Relaxed structures: ZrTi2Al5

One point defect at a time was put into ZrTi2Al5: Al vacancy (next to 6 Al, 4 Ti and 2 Zr); Al-on-Ti antisite; Zr vacancy. The perfect cell has 32 atoms. Its lattice was held, and the atoms relaxed.

ZrTi2Al5 (C2/m), relaxed in r2SCAN:
{"group": "C2/m", "cell": {"a": 5.658, "b": 5.658, "c": 8.772, "beta": 108.81}, "sites": [["Al", "2b", 0, 0.5, 0], ["Al", "8j", 0.12, 0.25, 0.74], ["Ti", "4i", 0.2427, 0, 0.4856], ["Zr", "2a", 0, 0, 0]]}

ZrTi2Al5 (started in C2/m), relaxed in PBEsol (doubtful: it relaxed to a cell whose proportions differ from the given one's by over 8%):
{"group": "I4/mmm", "cell": {"a": 3.982, "c": 16.53}, "sites": [["Al", "2b", 0, 0, 0.5], ["Al", "8g", 0, 0.5, 0.1303], ["Ti", "4e", 0, 0, 0.243], ["Zr", "2a", 0, 0, 0]]}

A neutral Al vacancy (next to 6 Al, 4 Ti and 2 Zr) in ZrTi2Al5 (C2/m), 32-atom cell, relaxed in r2SCAN:
31
Lattice="-8.0012 0 0 0 8.0012 0 2.0003 2.0003 -8.3033" pbc="T T T"
Al -3.979 4 -8.269
Al -0.02 4 -8.271
Al -4.005 8 -8.298
Al -3.985 2.015 -6.168
Al -0.014 2.01 -6.167
Al -6 4.001 -6.163
Al -3.985 5.987 -6.166
Al -0.015 5.99 -6.166
Al -5.998 8.002 -6.154
Al -2.002 8.002 -6.16
Ti -6.003 2.01 -4.291
Ti -2 2.02 -4.283
Ti -5.999 5.991 -4.289
Ti -2.003 5.982 -4.283
Ti -4.016 3.99 -3.99
Ti 0.012 4 -4
Ti -4 8.012 -4.008
Ti 0 8.006 -4.016
Al -0.008 1.998 -2.151
Al -2.001 4.003 -2.17
Al -3.993 6.003 -2.161
Al -0.008 6.003 -2.158
Al -2.001 8 -2.155
Al -3.993 1.997 -2.136
Al -6.002 4.002 -2.146
Al -6 8.001 -2.148
Zr 0 0.005 -0.01
Zr -3.998 4.019 -0.011
Zr -0.002 3.995 -0.01
Al -1.995 6.001 0
Zr -4.001 7.982 -0.011

A neutral Al vacancy (next to 6 Al, 4 Ti and 2 Zr) in ZrTi2Al5 (C2/m), 32-atom cell, relaxed in PBEsol (doubtful: it relaxed to a cell whose proportions differ from the given one's by over 8%):
31
Lattice="-7.9635 0 0 0 7.9635 0 1.9909 1.9909 -8.265" pbc="T T T"
Al -3.988 7.963 -8.257
Al 0.006 7.964 -8.262
Al -3.953 3.981 -8.225
Al -0.027 3.981 -8.227
Al -3.956 2.02 -6.136
Al -0.024 2.017 -6.136
Al -5.971 3.982 -6.13
Al -3.957 5.943 -6.134
Al -0.025 5.946 -6.135
Al -5.97 7.964 -6.124
Al -1.993 7.964 -6.126
Ti -5.975 2 -4.272
Ti -1.99 2.017 -4.26
Ti -1.992 5.947 -4.259
Ti -5.972 5.964 -4.269
Ti -3.996 3.971 -3.97
Ti 0.011 3.98 -3.979
Ti -3.98 7.974 -3.996
Ti 0 7.968 -4.004
Al -1.991 3.983 -2.161
Al -3.975 5.976 -2.154
Al -0.007 5.976 -2.152
Al -1.991 7.963 -2.151
Al -3.975 1.987 -2.131
Al -0.007 1.988 -2.143
Al -5.974 3.982 -2.139
Al -5.973 7.964 -2.144
Zr 0 0.007 -0.008
Zr -3.979 4.003 -0.017
Zr -0.002 3.974 -0.009
Zr -3.982 7.941 -0.016

A neutral Al-on-Ti antisite in ZrTi2Al5 (C2/m), 32-atom cell, relaxed in r2SCAN:
32
Lattice="-8.0012 0 0 0 8.0012 0 2.0003 2.0003 -8.3033" pbc="T T T"
Zr -6.002 1.999 -8.284
Al -0.006 4.008 -8.283
Al -3.993 7.995 -8.283
Al -0.008 7.994 -8.28
Al -2.004 4.044 -6.153
Al -3.957 5.997 -6.153
Al -3.984 2.005 -6.144
Al -0.016 2.001 -6.142
Al -5.996 4.017 -6.144
Al -0.047 6 -6.146
Al -6 7.985 -6.142
Al -2.001 7.955 -6.146
Ti -6.004 1.997 -4.294
Ti -1.995 1.999 -4.283
Ti -6.002 6.006 -4.283
Al -2 6.001 -4.074
Ti -3.94 4.061 -4.027
Ti -0.062 4.066 -4.039
Ti -3.936 7.939 -4.039
Ti -0.063 7.938 -4.043
Al -4.017 1.993 -2.206
Al 0.019 1.996 -2.199
Al -6.008 3.984 -2.206
Al -6.005 8.02 -2.199
Al -1.992 3.937 -2.128
Al -4.064 6.01 -2.128
Al 0.061 6.006 -2.118
Al -1.995 8.062 -2.118
Zr -4.001 4.001 -0.08
Al -5.996 2.005 -0.027
Zr 0.001 4.002 -0.031
Zr -3.999 8.002 -0.031

A neutral Al-on-Ti antisite in ZrTi2Al5 (C2/m), 32-atom cell, relaxed in PBEsol (doubtful: it relaxed to a cell whose proportions differ from the given one's by over 8%):
32
Lattice="-7.9635 0 0 0 7.9635 0 1.9909 1.9909 -8.265" pbc="T T T"
Al -0.007 7.957 -8.251
Zr -5.973 1.99 -8.245
Al -0.006 3.989 -8.244
Al -3.975 7.958 -8.244
Al -3.966 1.997 -6.112
Al -0.015 1.99 -6.111
Al -5.967 3.998 -6.112
Al -1.995 4.023 -6.124
Al -3.941 5.968 -6.124
Al -0.044 5.974 -6.118
Al -5.974 7.948 -6.111
Al -1.99 7.919 -6.118
Ti -5.976 1.987 -4.271
Ti -1.986 1.989 -4.263
Ti -5.974 5.978 -4.263
Ti -3.921 4.042 -4.011
Ti -0.062 4.046 -4.021
Al -1.991 5.973 -4.05
Ti -3.918 7.901 -4.021
Ti -0.064 7.9 -4.024
Al -4.001 1.984 -2.199
Al 0.021 1.987 -2.193
Al -5.979 3.963 -2.199
Al -5.977 7.984 -2.193
Al -1.983 3.918 -2.119
Al -4.045 5.981 -2.119
Al 0.061 5.978 -2.109
Al -1.986 8.025 -2.109
Zr -3.982 3.981 -0.078
Al -5.968 1.996 -0.023
Zr 0.001 3.983 -0.031
Zr -3.981 7.965 -0.031

A neutral Zr vacancy in ZrTi2Al5 (C2/m), 32-atom cell, relaxed in r2SCAN:
{"group": "C2/m", "cell": {"a": 11.315, "b": 11.315, "c": 8.772, "beta": 108.81}, "sites": [["Al", "4g", 0, 0.2398, 0], ["Al", "4i", 0.2401, 0, 0.0013], ["Al", "8j", 0.059, 0.1236, 0.7439], ["Al", "8j", 0.0618, 0.3748, 0.742], ["Al", "8j", 0.1889, 0.1228, 0.2591], ["Al", "8j", 0.1896, 0.3741, 0.2555], ["Ti", "4i", 0.1206, 0, 0.4906], ["Ti", "4i", 0.122, 0.5, 0.4811], ["Ti", "8j", 0.128, 0.248, 0.513], ["Zr", "2b", 0, 0.5, 0], ["Zr", "4e", 0.25, 0.25, 0]]}

A neutral Zr vacancy in ZrTi2Al5 (C2/m), 32-atom cell, relaxed in PBEsol (doubtful: it relaxed to a cell whose proportions differ from the given one's by over 8%):
{"group": "C2/m", "cell": {"a": 11.262, "b": 11.262, "c": 8.731, "beta": 108.81}, "sites": [["Al", "4g", 0, 0.2397, 0], ["Al", "4i", 0.2399, 0, 0.0013], ["Al", "8j", 0.0588, 0.1236, 0.7433], ["Al", "8j", 0.0615, 0.3747, 0.7415], ["Al", "8j", 0.1891, 0.123, 0.2598], ["Al", "8j", 0.1897, 0.3742, 0.256], ["Ti", "4i", 0.1206, 0, 0.4909], ["Ti", "4i", 0.1222, 0.5, 0.4815], ["Ti", "8j", 0.1279, 0.2479, 0.5126], ["Zr", "2b", 0, 0.5, 0], ["Zr", "4e", 0.25, 0.25, 0]]}
